Relaxed structures: Ga2AlSb3

In Ga2AlSb3, every Sb atom was replaced by P or As. Each began in the structure of Ga2AlSb3, and the atoms and the lattice relaxed within its symmetry.

Ga2AlSb3 (I-4m2), relaxed in RPBE (GPAW):
{"group": "I-4m2", "cell": {"a": 4.453, "c": 18.72}, "sites": [["Al", "2b", 0, 0, 0.5], ["Ga", "4e", 0, 0, 0.1667], ["Sb", "2c", 0, 0.5, 0.25], ["Sb", "4f", 0, 0.5, 0.5831]]}

Ga2AlP3 (I-4m2), relaxed in RPBE (GPAW):
{"group": "I-4m2", "cell": {"a": 3.945, "c": 16.695}, "sites": [["Al", "2b", 0, 0, 0.5], ["Ga", "4e", 0, 0, 0.1663], ["P", "2c", 0, 0.5, 0.25], ["P", "4f", 0, 0.5, 0.582]]}

Ga2AlAs3 (I-4m2), relaxed in RPBE (GPAW):
{"group": "I-4m2", "cell": {"a": 4.117, "c": 17.339}, "sites": [["Al", "2b", 0, 0, 0.5], ["As", "2c", 0, 0.5, 0.25], ["As", "4f", 0, 0.5, 0.5822], ["Ga", "4e", 0, 0, 0.1663]]}
